Relaxed structures: Sc2IrCuAl4

In Sc2IrCuAl4, a fraction x of the Cu atoms was replaced by Ag. Every composition used one cell of 16 atoms with 2 of these sites, and the atoms and the lattice relaxed.

Sc2IrCuAl4 (Pm), relaxed in r2SCAN (VASP):
{"group": "Pm", "cell": {"a": 4.085, "b": 6.761, "c": 5.257, "beta": 112.84}, "sites": [["Al", "2c", 0.4326, 0.305, 0.865], ["Al", "2c", 0.7166, 0.2005, 0.4331], ["Cu", "1b", 0.8646, 0.5, 0.7288], ["Ir", "1a", 0.284, 0, 0.5679], ["Sc", "1a", 0.0016, 0, 0.0035], ["Sc", "1b", 0.1447, 0.5, 0.2897]]}

Sc2IrCuAl4 (Pm), relaxed in PBEsol (VASP):
{"group": "Pm", "cell": {"a": 4.067, "b": 6.745, "c": 5.228, "beta": 112.87}, "sites": [["Al", "2c", 0.434, 0.3046, 0.8679], ["Al", "2c", 0.7149, 0.2014, 0.4298], ["Cu", "1b", 0.8647, 0.5, 0.7291], ["Ir", "1a", 0.2843, 0, 0.5685], ["Sc", "1a", 0.0009, 0, 0.0022], ["Sc", "1b", 0.1454, 0.5, 0.291]]}

Sc4Ir2CuAgAl8 (Cm), relaxed in PBEsol (VASP):
{"group": "Cm", "cell": {"a": 8.248, "b": 13.506, "c": 5.267, "beta": 112.95}, "sites": [["Ag", "2a", 0.3174, 0.5, 0.2673], ["Al", "4b", 0.0205, 0.4004, 0.1252], ["Al", "4b", 0.0438, 0.1001, 0.1318], ["Al", "4b", 0.3902, 0.1497, 0.5665], ["Al", "4b", 0.3978, 0.3469, 0.5841], ["Cu", "2a", 0.3173, 0, 0.2708], ["Ir", "4b", 0.1091, 0.2514, 0.4348], ["Sc", "2a", 0.1694, 0.5, 0.696], ["Sc", "2a", 0.1808, 0, 0.7099], ["Sc", "4b", 0.2496, 0.2555, 0.9994]]}

Sc2IrAgAl4 (Pm), relaxed in r2SCAN (VASP):
{"group": "Pm", "cell": {"a": 4.196, "b": 6.807, "c": 5.337, "beta": 113.12}, "sites": [["Ag", "1b", 0.8658, 0.5, 0.7312], ["Al", "2c", 0.4363, 0.2954, 0.8725], ["Al", "2c", 0.7116, 0.1925, 0.4232], ["Ir", "1a", 0.2814, 0, 0.5628], ["Sc", "1a", 0.0006, 0, 0.0017], ["Sc", "1b", 0.1494, 0.5, 0.2991]]}

Sc2IrAgAl4 (Pm), relaxed in PBEsol (VASP):
{"group": "Pm", "cell": {"a": 4.175, "b": 6.781, "c": 5.311, "beta": 113.13}, "sites": [["Ag", "1b", 0.8661, 0.5, 0.7318], ["Al", "2c", 0.4374, 0.2952, 0.8746], ["Al", "2c", 0.7105, 0.1937, 0.421], ["Ir", "1a", 0.2813, 0, 0.5625], ["Sc", "1a", 0.0001, 0, 0.0005], ["Sc", "1b", 0.1499, 0.5, 0.3002]]}
